Relaxed structures: KRbRuO2Cl4

In KRbRuO2Cl4, every O atom was replaced by S or Se. Each began in the structure of KRbRuO2Cl4, and the atoms and the lattice relaxed within its symmetry.

KRbRuO2Cl4 (I-4m2), relaxed in SCAN+rVV10 (VASP):
{"group": "I-4m2", "cell": {"a": 6.997, "c": 8.599}, "sites": [["Cl", "8g", 0.2429, 0.2429, 0], ["K", "2c", 0, 0.5, 0.25], ["O", "4e", 0, 0, 0.1993], ["Rb", "2d", 0, 0.5, 0.75], ["Ru", "2a", 0, 0, 0]]}

KRbRuO2Cl4 (I-4m2), relaxed in r2SCAN+D3(BJ) (our DFT code):
{"group": "I-4m2", "cell": {"a": 7.041, "c": 8.671}, "sites": [["Cl", "8g", 0.2419, 0.2419, 0], ["K", "2c", 0, 0.5, 0.25], ["O", "4e", 0, 0, 0.1974], ["Rb", "2d", 0, 0.5, 0.75], ["Ru", "2a", 0, 0, 0]]}

KRbRuS2Cl4 (I-4m2), unstable to distortion according to a learned potential, relaxed in PBEsol (our DFT code):
{"group": "I-4m2", "cell": {"a": 7.301, "c": 8.252}, "sites": [["Cl", "8g", 0.2339, 0.2339, 0], ["K", "2c", 0, 0.5, 0.25], ["Rb", "2d", 0, 0.5, 0.75], ["Ru", "2a", 0, 0, 0], ["S", "4e", 0, 0, 0.2605]]}

KRbRuS2Cl4 (I-4m2), unstable to distortion according to a learned potential, relaxed in SCAN+rVV10 (VASP):
{"group": "I-4m2", "cell": {"a": 7.325, "c": 8.271}, "sites": [["Cl", "8g", 0.2346, 0.2346, 0], ["K", "2c", 0, 0.5, 0.25], ["Rb", "2d", 0, 0.5, 0.75], ["Ru", "2a", 0, 0, 0], ["S", "4e", 0, 0, 0.2594]]}

KRbRuS2Cl4 (I-4m2), unstable to distortion according to a learned potential, relaxed in r2SCAN+D3(BJ) (our DFT code):
{"group": "I-4m2", "cell": {"a": 7.343, "c": 8.314}, "sites": [["Cl", "8g", 0.2344, 0.2344, 0], ["K", "2c", 0, 0.5, 0.25], ["Rb", "2d", 0, 0.5, 0.75], ["Ru", "2a", 0, 0, 0], ["S", "4e", 0, 0, 0.2582]]}

KRbRuSe2Cl4 (I-4m2), unstable to distortion according to a learned potential, relaxed in PBEsol (our DFT code):
{"group": "I-4m2", "cell": {"a": 7.395, "c": 8.198}, "sites": [["Cl", "8g", 0.2307, 0.2307, 0], ["K", "2c", 0, 0.5, 0.25], ["Rb", "2d", 0, 0.5, 0.75], ["Ru", "2a", 0, 0, 0], ["Se", "4e", 0, 0, 0.2799]]}

KRbRuSe2Cl4 (I-4m2), unstable to distortion according to a learned potential, relaxed in SCAN+rVV10 (VASP):
{"group": "I-4m2", "cell": {"a": 7.423, "c": 8.326}, "sites": [["Cl", "8g", 0.2318, 0.2318, 0], ["K", "2c", 0, 0.5, 0.25], ["Rb", "2d", 0, 0.5, 0.75], ["Ru", "2a", 0, 0, 0], ["Se", "4e", 0, 0, 0.2742]]}

KRbRuSe2Cl4 (I-4m2), unstable to distortion according to a learned potential, relaxed in r2SCAN+D3(BJ) (our DFT code):
{"group": "I-4m2", "cell": {"a": 7.447, "c": 8.336}, "sites": [["Cl", "8g", 0.2311, 0.2311, 0], ["K", "2c", 0, 0.5, 0.25], ["Rb", "2d", 0, 0.5, 0.75], ["Ru", "2a", 0, 0, 0], ["Se", "4e", 0, 0, 0.2743]]}
